Relaxed structures: Sc6In2N

One point defect at a time was put into Sc6In2N: N vacancy; In interstitial; H interstitial. The perfect cell has 36 atoms. Its lattice was held, and the atoms relaxed.

A neutral N vacancy in Sc6In2N (Fm-3m), 36-atom cell, relaxed in r2SCAN:
{"group": "Pm-3m", "cell": {"a": 9.002}, "sites": [["In", "8g", 0.2504, 0.2504, 0.2504], ["N", "3c", 0, 0.5, 0.5], ["Sc", "6e", 0, 0, 0.2482], ["Sc", "6f", 0.244, 0.5, 0.5], ["Sc", "12h", 0, 0.2553, 0.5]]}

A neutral N vacancy in Sc6In2N (Fm-3m), 36-atom cell, relaxed in PBEsol:
{"group": "Pm-3m", "cell": {"a": 8.905}, "sites": [["In", "8g", 0.2503, 0.2503, 0.2503], ["N", "3c", 0, 0.5, 0.5], ["Sc", "6e", 0, 0, 0.2477], ["Sc", "6f", 0.2442, 0.5, 0.5], ["Sc", "12h", 0, 0.255, 0.5]]}

A neutral In interstitial in Sc6In2N (Fm-3m), 36-atom cell, relaxed in r2SCAN:
{"group": "P-42m", "cell": {"a": 9.002, "c": 9.002}, "sites": [["In", "1a", 0, 0, 0], ["In", "1b", 0.5, 0.5, 0.5], ["In", "1c", 0, 0, 0.5], ["In", "2e", 0, 0.5, 0], ["In", "2f", 0, 0.5, 0.5], ["In", "2h", 0.5, 0.5, 0.1442], ["N", "4n", 0.2436, 0.2436, 0.7439], ["Sc", "4n", 0.24, 0.24, 0.5024], ["Sc", "4n", 0.2778, 0.2778, 0.9931], ["Sc", "8o", 0.0046, 0.2427, 0.7664], ["Sc", "8o", 0.2241, 0.49, 0.7289]]}

A neutral In interstitial in Sc6In2N (Fm-3m), 36-atom cell, relaxed in PBEsol:
{"group": "P-42m", "cell": {"a": 8.905, "c": 8.905}, "sites": [["In", "1a", 0, 0, 0], ["In", "1b", 0.5, 0.5, 0.5], ["In", "1c", 0, 0, 0.5], ["In", "2e", 0, 0.5, 0], ["In", "2f", 0, 0.5, 0.5], ["In", "2h", 0.5, 0.5, 0.144], ["N", "4n", 0.2442, 0.2442, 0.7444], ["Sc", "4n", 0.2423, 0.2423, 0.5024], ["Sc", "4n", 0.2752, 0.2752, 0.9933], ["Sc", "8o", 0.0045, 0.2434, 0.7635], ["Sc", "8o", 0.2233, 0.4908, 0.7306]]}

A neutral H interstitial in Sc6In2N (Fm-3m), 36-atom cell, relaxed in r2SCAN:
{"group": "Pm-3m", "cell": {"a": 9.002}, "sites": [["H", "1b", 0.5, 0.5, 0.5], ["In", "8g", 0.2501, 0.2501, 0.2501], ["N", "1a", 0, 0, 0], ["N", "3c", 0, 0.5, 0.5], ["Sc", "6e", 0, 0, 0.2438], ["Sc", "6f", 0.2447, 0.5, 0.5], ["Sc", "12h", 0, 0.2568, 0.5]]}

A neutral H interstitial in Sc6In2N (Fm-3m), 36-atom cell, relaxed in PBEsol:
{"group": "Pm-3m", "cell": {"a": 8.905}, "sites": [["H", "1b", 0.5, 0.5, 0.5], ["In", "8g", 0.2501, 0.2501, 0.2501], ["N", "1a", 0, 0, 0], ["N", "3c", 0, 0.5, 0.5], ["Sc", "6e", 0, 0, 0.244], ["Sc", "6f", 0.2445, 0.5, 0.5], ["Sc", "12h", 0, 0.2565, 0.5]]}
